Monoclinic Lu6In3PN2 from first principles

This crystal was modelled from Sc2InN (R-3m) by replacing 33.3% of the N by P in an ordered pattern, then replacing Sc by Lu.

How was it computed?
We optimised the atoms and lattice with plane-wave r2SCAN, keeping the symmetry. For comparison we relaxed it with the hybrid HSE06 and PBEsol.

Computing times, on virtual CPUs of a shared AMD EPYC server
Method | k-points | One run
r2SCAN | 7×7×4 | 85 s on 2 CPUs
PBEsol | 7×7×4 | 1.8 min on 1 CPU
r2SCAN+SOC | 7×7×4 | 2.5 min on 6 CPUs
HSE06 | 7×7×4 | 87 s on 12 CPUs
HSE12s | 7×7×4 | 81 s on 12 CPUs
One run is the wall time to compute the 12-atom cell from scratch, at fixed geometry with those k-points, plus any analysis of its bands, orbitals and charges, which differs between methods.

The formation energy's elemental references include orthorhombic P. HSE06 tends to make a metal's bands too wide and its moments too large, so a GGA is often nearer to measurement. The density of states is a broadened average over interpolated bands, and can be 20% or more from the value at the Fermi level itself.

What does the calculation predict?
Property | r2SCAN | HSE06 | PBEsol
Formation energy (eV/atom) | −1.159 | −1.087 | −1.064
Volume per atom (Å³) | 20.83 | 21.17 | 20.27
Bulk modulus (GPa) | n/a | n/a | 88
Density of states within 0.4 eV of E_F (states/eV per atom) | 0.36 | 0.31 | 0.40
Shear modulus (GPa) | n/a | n/a | 53

It has no band gap in r2SCAN, and the states at the Fermi level are mainly Lu d and In p. It has none in HSE06 or HSE12s either.

What is known of its stability?
At 0 K, r2SCAN finds no imaginary vibration at the zone centre.

Where are the atoms?
The crystal is monoclinic (C2/m). Its primitive cell in POSCAR format:
Lu6In3PN2
1.0
-5.3032 3.0635 -0.0016
5.3017 3.0609 0.0031
-1.7709 -1.0224 -7.6978
P N Lu In
1 2 6 3
Direct
0.3333 0.1667 0.5
0.6683 0.8342 0.5
0.9983 0.4992 0.5
0.9707 0.7447 0.3229
0.3333 0.4705 0.3248
0.6959 0.1073 0.3229
0.6959 0.5886 0.6771
0.9707 0.2261 0.6771
0.3333 0.8628 0.6752
0.0177 0.0089 0
0.3333 0.6667 0
0.6489 0.3245 0